Trigonal VHf3S4Se4 from first principles

VHf3S4Se4 was derived from VSn3S4Se4 (P-3m1; itself made from SnS2 by substitution) by replacing Sn by Hf.

We optimised the atoms and lattice with plane-wave PBE+D3(BJ) in GPAW, keeping the symmetry.

Computing times, on virtual CPUs of a shared server
Method | k-points | One run
PBE+D3(BJ) (GPAW) | 10×10×2 | 3.2 min on 8 CPUs
One run is the wall time to compute the 12-atom cell from scratch, at fixed geometry with those k-points, plus any analysis of its bands, orbitals and charges, which differs between methods.

The density of states is a broadened average over interpolated bands, and can be 20% or more from the value at the Fermi level itself. The formation energy's elemental references include the S8 molecule. The spins were started parallel, and another order may lie lower.

The crystal is trigonal (P-3m1). Its primitive cell in fractional coordinates:
a, b, c = 3.589, 3.589, 23.342 Å; α, β, γ = 90°, 90°, 120°
S 0.3333 0.6667 0.0628
S 0.6667 0.3333 0.1842
S 0.3333 0.6667 0.8158
S 0.6667 0.3333 0.9372
V 0 0 0.5
Se 0.3333 0.6667 0.3173
Se 0.6667 0.3333 0.4375
Se 0.3333 0.6667 0.5625
Se 0.6667 0.3333 0.6827
Hf 0 0 0
Hf 0 0 0.2459
Hf 0 0 0.7541

Formation energy (eV/atom): PBE+D3(BJ) gives −1.329
Spin moment per atom (μB): PBE+D3(BJ) gives 0.09
Volume per atom (Å³): PBE+D3(BJ) gives 21.69
Density of states within 0.4 eV of E_F (states/eV per atom): PBE+D3(BJ) gives 0.27

It has no band gap in PBE+D3(BJ), and the states at the Fermi level are mainly V d.